ScInCd2Al2O8 (Pm)

ScInCd2Al2O8 was derived from ScCdGaO4 (R3m; itself made from InGaZnO4 by substitution) by replacing Ga by Al, then replacing 50% of the Sc by In in an ordered pattern.

How was it computed?
PBE: plane-wave DFT, gave the structure
MACE-MPA-0: machine-learned potential, relaxed for itself
r2SCAN: meta-GGA DFT, at the PBE geometry

Computing times, on virtual CPUs of a shared Intel Xeon (Granite Rapids) server
Method | k-points | One run
PBE | 8×5×3 | 1.9 min on 1 CPU
r2SCAN | 8×5×3 | 78 s on 1 CPU
MACE-MPA-0 | n/a | under 1 s on 1 CPU
One run is the wall time to compute the 14-atom cell from scratch, at fixed geometry with those k-points, plus any analysis of its bands, orbitals and charges, which differs between methods.

What does the calculation predict?
Property | Method and value
Band gap (eV) | PBE gives 1.57, r2SCAN gives 2.01
Formation energy (eV/atom) | PBE gives −2.190, MACE-MPA-0 gives −2.372
Volume per atom (Å³) | PBE gives 12.40, MACE-MPA-0 gives 12.41
Bulk modulus (GPa) | MACE-MPA-0 gives 146

In PBE the gap is indirect; the valence edge is mainly O p.

What is known of its stability?
At 0 K, MACE-MPA-0 finds no imaginary vibration in a supercell of 28 atoms. Its PBE energy of mixing from ScCdAlO4 and InCdAlO4 in the R3m structure is +11 meV/atom.

Where are the atoms?
The crystal is monoclinic (Pm). Its primitive cell in extended XYZ format, in Å:
14
Lattice="-1.6674 -2.8881 0 -5.0214 2.8991 0.0162 1.6955 -0.9789 -8.9861" pbc="T T T"
O -3.295 1.902 -0.775
O -1.724 -0.93 -0.824
O -0.002 0.001 -7.724
O -3.318 -0.01 -7.715
O -3.338 1.927 -5.877
O -1.66 -0.967 -5.923
O 0.024 -0.014 -3.984
O -3.331 -0.002 -3.974
In -3.331 1.923 -8.748
Sc -1.656 -0.969 -8.625
Al 0.021 -0.012 -5.837
Al -3.343 0.005 -5.823
Cd -3.324 1.919 -2.945
Cd -1.657 -0.969 -2.992